Relaxed structures: Sn

Biaxial strain was applied to pure Sn in the (001) plane. Positive strain is tensile. The atoms and the rest of the lattice relaxed, so that the only stress is the imposed one.

Sn (Fd-3m), +1.5% biaxial strain in the (001) plane, relaxed in PBE (ABINIT):
{"group": "I4_1/amd", "origin": 2, "cell": {"a": 4.782, "c": 6.563}, "sites": [["Sn", "4a", 0, 0.25, 0.875]]}

Sn (Fd-3m), +3% biaxial strain in the (001) plane, relaxed in PBE (ABINIT):
{"group": "I4_1/amd", "origin": 2, "cell": {"a": 4.852, "c": 6.464}, "sites": [["Sn", "4a", 0, 0.25, 0.875]]}

Sn (Fd-3m), +4.5% biaxial strain in the (001) plane, relaxed in PBE (ABINIT):
{"group": "I4_1/amd", "origin": 2, "cell": {"a": 4.923, "c": 6.362}, "sites": [["Sn", "4a", 0, 0.25, 0.875]]}

Sn (Fd-3m), +4.5% biaxial strain in the (001) plane, other dimensions held, relaxed in PBE (ABINIT):
{"group": "I4_1/amd", "origin": 2, "cell": {"a": 4.923, "c": 6.662}, "sites": [["Sn", "4a", 0, 0.25, 0.875]]}
